Relaxed structures: NiAl7

In NiAl7, a fraction x of the Ni atoms was replaced by Pt. Every composition used one cell of 16 atoms with 2 of these sites, and the atoms and the lattice relaxed.

NiAl7 (Fmmm), relaxed in PBEsol:
{"group": "Fmmm", "cell": {"a": 5.548, "b": 5.57, "c": 15.482}, "sites": [["Al", "4b", 0, 0, 0.5], ["Al", "8i", 0, 0, 0.2521], ["Al", "16j", 0.25, 0.25, 0.1169], ["Ni", "4a", 0, 0, 0]]}

PtAl7 (Fmmm), relaxed in PBEsol:
{"group": "Fmmm", "cell": {"a": 5.622, "b": 5.634, "c": 15.617}, "sites": [["Al", "4b", 0, 0, 0.5], ["Al", "8i", 0, 0, 0.2538], ["Al", "16j", 0.25, 0.25, 0.1208], ["Pt", "4a", 0, 0, 0]]}
